Relaxed structures: GeSiC2

Hydrostatic pressure was applied to GeSiC2. The atoms and the lattice relaxed at each pressure.

GeSiC2 (P-6m2), relaxed in r2SCAN+D3(BJ) (VASP):
{"group": "P-6m2", "cell": {"a": 3.147, "c": 6.99}, "sites": [["C", "1b", 0, 0, 0.5], ["C", "1c", "1/3", "2/3", 0], ["Ge", "1a", 0, 0, 0], ["Si", "1f", "2/3", "1/3", 0.5]]}

GeSiC2 (P-6m2), relaxed in LDA (GPAW):
{"group": "P-6m2", "cell": {"a": 3.15, "c": 6.705}, "sites": [["C", "1b", 0, 0, 0.5], ["C", "1c", "1/3", "2/3", 0], ["Ge", "1a", 0, 0, 0], ["Si", "1f", "2/3", "1/3", 0.5]]}

GeSiC2 (P-6m2), relaxed in PBEsol+D3 (SIESTA):
{"group": "P-6m2", "cell": {"a": 3.177, "c": 6.632}, "sites": [["C", "1b", 0, 0, 0.5], ["C", "1c", "1/3", "2/3", 0], ["Ge", "1a", 0, 0, 0], ["Si", "1f", "2/3", "1/3", 0.5]]}

GeSiC2 (P-6m2), at 1.5 GPa, relaxed in r2SCAN+D3(BJ) (VASP):
{"group": "P-6m2", "cell": {"a": 3.14, "c": 6.701}, "sites": [["C", "1b", 0, 0, 0.5], ["C", "1c", "1/3", "2/3", 0], ["Ge", "1a", 0, 0, 0], ["Si", "1f", "2/3", "1/3", 0.5]]}

GeSiC2 (P-6m2), at 1.5 GPa, relaxed in rev-vdW-DF2 (VASP):
{"group": "P-6m2", "cell": {"a": 3.162, "c": 6.626}, "sites": [["C", "1b", 0, 0, 0.5], ["C", "1c", "1/3", "2/3", 0], ["Ge", "1a", 0, 0, 0], ["Si", "1f", "2/3", "1/3", 0.5]]}

GeSiC2 (P-6m2), at 1.5 GPa, relaxed in LDA (GPAW):
{"group": "P-6m2", "cell": {"a": 3.145, "c": 6.428}, "sites": [["C", "1b", 0, 0, 0.5], ["C", "1c", "1/3", "2/3", 0], ["Ge", "1a", 0, 0, 0], ["Si", "1f", "2/3", "1/3", 0.5]]}

GeSiC2 (P-6m2), at 1.5 GPa, relaxed in r2SCAN+rVV10 (VASP):
{"group": "P-6m2", "cell": {"a": 3.144, "c": 6.686}, "sites": [["C", "1b", 0, 0, 0.5], ["C", "1c", "1/3", "2/3", 0], ["Ge", "1a", 0, 0, 0], ["Si", "1f", "2/3", "1/3", 0.5]]}

GeSiC2 (P-6m2), at 1.5 GPa, relaxed in PBEsol+D3 (SIESTA):
{"group": "P-6m2", "cell": {"a": 3.171, "c": 6.372}, "sites": [["C", "1b", 0, 0, 0.5], ["C", "1c", "1/3", "2/3", 0], ["Ge", "1a", 0, 0, 0], ["Si", "1f", "2/3", "1/3", 0.5]]}

GeSiC2 (P-6m2), at 3 GPa, relaxed in r2SCAN+D3(BJ) (VASP):
{"group": "P-6m2", "cell": {"a": 3.135, "c": 6.485}, "sites": [["C", "1b", 0, 0, 0.5], ["C", "1c", "1/3", "2/3", 0], ["Ge", "1a", 0, 0, 0], ["Si", "1f", "2/3", "1/3", 0.5]]}

GeSiC2 (P-6m2), at 3 GPa, relaxed in rev-vdW-DF2 (VASP):
{"group": "P-6m2", "cell": {"a": 3.156, "c": 6.417}, "sites": [["C", "1b", 0, 0, 0.5], ["C", "1c", "1/3", "2/3", 0], ["Ge", "1a", 0, 0, 0], ["Si", "1f", "2/3", "1/3", 0.5]]}

GeSiC2 (P-6m2), at 3 GPa, relaxed in LDA (GPAW):
{"group": "P-6m2", "cell": {"a": 3.141, "c": 6.235}, "sites": [["C", "1b", 0, 0, 0.5], ["C", "1c", "1/3", "2/3", 0], ["Ge", "1a", 0, 0, 0], ["Si", "1f", "2/3", "1/3", 0.5]]}

GeSiC2 (P-6m2), at 3 GPa, relaxed in r2SCAN+rVV10 (VASP):
{"group": "P-6m2", "cell": {"a": 3.138, "c": 6.489}, "sites": [["C", "1b", 0, 0, 0.5], ["C", "1c", "1/3", "2/3", 0], ["Ge", "1a", 0, 0, 0], ["Si", "1f", "2/3", "1/3", 0.5]]}

GeSiC2 (P-6m2), at 3 GPa, relaxed in PBEsol+D3 (SIESTA):
{"group": "P-6m2", "cell": {"a": 3.165, "c": 6.164}, "sites": [["C", "1b", 0, 0, 0.5], ["C", "1c", "1/3", "2/3", 0], ["Ge", "1a", 0, 0, 0], ["Si", "1f", "2/3", "1/3", 0.5]]}

GeSiC2 (P-6m2), at 4.5 GPa, relaxed in r2SCAN+D3(BJ) (VASP):
{"group": "P-6m2", "cell": {"a": 3.129, "c": 6.317}, "sites": [["C", "1b", 0, 0, 0.5], ["C", "1c", "1/3", "2/3", 0], ["Ge", "1a", 0, 0, 0], ["Si", "1f", "2/3", "1/3", 0.5]]}

GeSiC2 (P-6m2), at 4.5 GPa, relaxed in rev-vdW-DF2 (VASP):
{"group": "P-6m2", "cell": {"a": 3.151, "c": 6.258}, "sites": [["C", "1b", 0, 0, 0.5], ["C", "1c", "1/3", "2/3", 0], ["Ge", "1a", 0, 0, 0], ["Si", "1f", "2/3", "1/3", 0.5]]}

GeSiC2 (P-6m2), at 4.5 GPa, relaxed in LDA (GPAW):
{"group": "P-6m2", "cell": {"a": 3.136, "c": 6.087}, "sites": [["C", "1b", 0, 0, 0.5], ["C", "1c", "1/3", "2/3", 0], ["Ge", "1a", 0, 0, 0], ["Si", "1f", "2/3", "1/3", 0.5]]}

GeSiC2 (P-6m2), at 4.5 GPa, relaxed in r2SCAN+rVV10 (VASP):
{"group": "P-6m2", "cell": {"a": 3.133, "c": 6.338}, "sites": [["C", "1b", 0, 0, 0.5], ["C", "1c", "1/3", "2/3", 0], ["Ge", "1a", 0, 0, 0], ["Si", "1f", "2/3", "1/3", 0.5]]}

GeSiC2 (P-6m2), at 4.5 GPa, relaxed in PBEsol+D3 (SIESTA):
{"group": "P-6m2", "cell": {"a": 3.16, "c": 6.022}, "sites": [["C", "1b", 0, 0, 0.5], ["C", "1c", "1/3", "2/3", 0], ["Ge", "1a", 0, 0, 0], ["Si", "1f", "2/3", "1/3", 0.5]]}
